Relaxed structures: Co3Pt3Cu

The amount of Fe in Co3Pt3Cu was varied, by putting it in place of one Co atom (site 1 of 3) in cells of 28 and 14 atoms. In each cell the atoms and the lattice relaxed.

Co3Pt3Cu (R3m), spin-polarized, relaxed in PBEsol:
{"group": "R3m", "cell": {"a": 2.655, "c": 44.473}, "sites": [["Co", "3a", 0, 0, 0.1448], ["Co", "3a", 0, 0, 0.5739], ["Co", "3a", 0, 0, 0.9962], ["Cu", "3a", 0, 0, 0.2849], ["Pt", "3a", 0, 0, 0.4312], ["Pt", "3a", 0, 0, 0.7095], ["Pt", "3a", 0, 0, 0.8595]]}

Fe substituting for Co (site 1 of 3) in Co3Pt3Cu (R3m), 8.33% Fe, spin-polarized, relaxed in r2SCAN:
{"group": "R3m", "cell": {"a": 5.329, "c": 45.563}, "sites": [["Co", "3a", 0, 0, 0.1447], ["Co", "3a", 0, 0, 0.5733], ["Co", "9b", 0.0001, 0.5, 0.1449], ["Co", "9b", 0.0003, 0.5001, 0.9964], ["Co", "9b", 0.1673, 0.3346, 0.907], ["Cu", "3a", 0, 0, 0.2851], ["Cu", "9b", 0.0019, 0.501, 0.2847], ["Fe", "3a", 0, 0, 0.9962], ["Pt", "3a", 0, 0, 0.4319], ["Pt", "3a", 0, 0, 0.7097], ["Pt", "3a", 0, 0, 0.859], ["Pt", "9b", 0.0001, 0.5001, 0.8588], ["Pt", "9b", 0.1667, 0.3334, 0.7651], ["Pt", "9b", 0.1669, 0.3338, 0.0431]]}

Fe substituting for Co (site 1 of 3) in Co3Pt3Cu (R3m), 8.33% Fe, spin-polarized, relaxed in PBEsol:
{"group": "R3m", "cell": {"a": 5.305, "c": 44.616}, "sites": [["Co", "3a", 0, 0, 0.1449], ["Co", "3a", 0, 0, 0.5735], ["Co", "9b", 0.1672, 0.3344, 0.4783], ["Co", "9b", 0.1675, 0.3351, 0.9072], ["Co", "9b", 0.1678, 0.3356, 0.3295], ["Cu", "3a", 0, 0, 0.2851], ["Cu", "9b", 0.0015, 0.5008, 0.2846], ["Fe", "3a", 0, 0, 0.996], ["Pt", "3a", 0, 0, 0.4316], ["Pt", "3a", 0, 0, 0.7095], ["Pt", "3a", 0, 0, 0.8596], ["Pt", "9b", 0, 0.5, 0.8594], ["Pt", "9b", 0.1667, 0.3333, 0.7646], ["Pt", "9b", 0.1668, 0.3337, 0.043]]}

Fe substituting for Co (site 1 of 3) in Co3Pt3Cu (R3m), 16.7% Fe, spin-polarized, relaxed in r2SCAN:
14
Lattice="-2.6738 0 0 1.3369 -2.3156 0 0 1.5437 30.2684" pbc="T T T"
Fe 0 0 0.154
Cu 0 -1.544 2.223
Co -1.337 -0.772 4.253
Pt 0 0 6.433
Co 0 -1.544 8.578
Pt -1.337 -0.772 10.683
Pt 0 0 13.177
Co -1.337 0.772 15.294
Cu -1.337 -0.772 17.328
Co 0 0 19.352
Pt -1.337 0.772 21.531
Co -1.337 -0.772 23.676
Pt 0 0 25.777
Pt -1.337 0.772 28.285

Fe substituting for Co (site 1 of 3) in Co3Pt3Cu (R3m), 16.7% Fe, spin-polarized, relaxed in PBEsol:
14
Lattice="-2.6592 0 0 1.3296 -2.303 0 0 1.5353 29.6923" pbc="T T T"
Fe 0 0 0.166
Cu 0 -1.535 2.193
Co -1.33 -0.768 4.175
Pt 0 0 6.288
Co 0 -1.535 8.419
Pt -1.33 -0.768 10.502
Pt 0 0 12.941
Co -1.33 0.768 15.014
Cu -1.33 -0.768 16.993
Co 0 0 18.966
Pt -1.33 0.768 21.081
Co -1.33 -0.768 23.212
Pt 0 0 25.298
Pt -1.33 0.768 27.752
